Cubic NbNi3Te4 from first principles

This crystal was built from NbNi3Se4 (P-43m) by replacing Se by Te.

The geometry is from r2SCAN (VASP, 450 eV cutoff) under symmetry constraints. Values from PBEsol (VASP) and the machine-learned potential MACE-MPA-0 follow a separate relaxation.

Computing times, on virtual CPUs of a shared Intel Xeon server
Method | k-points | One run
r2SCAN (VASP) | 7×7×7 | not given
PBEsol (VASP) | 7×7×7 | not given
LAK (VASP) | 7×7×7 | not given
MACE-MPA-0 | n/a | under 1 s on 1 CPU
PBEsol+DMFT (w2dynamics) | 8×8×8 | 14 min on 8 CPUs
One run is the wall time to compute the 8-atom cell from scratch, at fixed geometry with those k-points, plus any analysis of its bands, orbitals and charges, which differs between methods. DMFT's k-points and times are for primitive cells, which can have fewer atoms, and one run covers its bands and all the iterations of its loop.

The properties listed below are for a state with no moment on Ni. The density of states is a broadened average over interpolated bands, and can be 20% or more from the value at the Fermi level itself. A review of the runs doubts the density of states, bulk modulus and shear modulus from r2SCAN (VASP) and LAK (VASP), as a missing or small moment may come from starting with too little spin, or none.

Formation energy (eV/atom): r2SCAN gives −0.269, PBEsol gives −0.221, MACE-MPA-0 gives −0.304
Volume per atom (Å³): r2SCAN gives 23.78, PBEsol gives 22.49, MACE-MPA-0 gives 24.51
Bulk modulus (GPa): r2SCAN gives 43, PBEsol gives 46, MACE-MPA-0 gives 40
Density of states at E_F (states/eV per atom): r2SCAN gives 1.13, PBEsol gives 1.09
Shear modulus (GPa): r2SCAN gives 6, PBEsol gives 6, MACE-MPA-0 gives 24
Debye temperature from elasticity (K): r2SCAN gives 112, PBEsol gives 111, MACE-MPA-0 gives 218

It has no band gap in r2SCAN, and the states at the Fermi level are mainly Ni d and Te p. In Quantum ESPRESSO, PBEsol gives a formation energy of −0.161 eV/atom (while in VASP it gives −0.221 eV/atom) and a Debye temperature from elasticity of 100 K (while in VASP it gives 111 K). Dynamical mean-field theory (PBEsol+DMFT in w2dynamics; U = 3 eV and J = 0.48 eV on Nb d; U = 8.5 eV and J = 0.93 eV on Ni d; a static U of 2 eV on Te p) describes the paramagnet at 600 K. Such results depend on U and J, and some true Mott insulators stay metals. The paramagnet is a Fermi liquid. It has a mass enhancement of 1.6 and no large unscreened d moment.

At 0 K, PBEsol finds no imaginary vibration at the zone centre.

The crystal is cubic (P-43m). Its primitive cell in extended XYZ format, in Å:
8
Lattice="5.7517 0 0 0 5.7517 0 0 0 5.7517" pbc="T T T"
Ni 0 2.876 2.876
Ni 2.876 0 2.876
Ni 2.876 2.876 0
Te 1.349 1.349 1.349
Te 1.349 4.403 4.403
Te 4.403 4.403 1.349
Te 4.403 1.349 4.403
Nb 2.876 2.876 2.876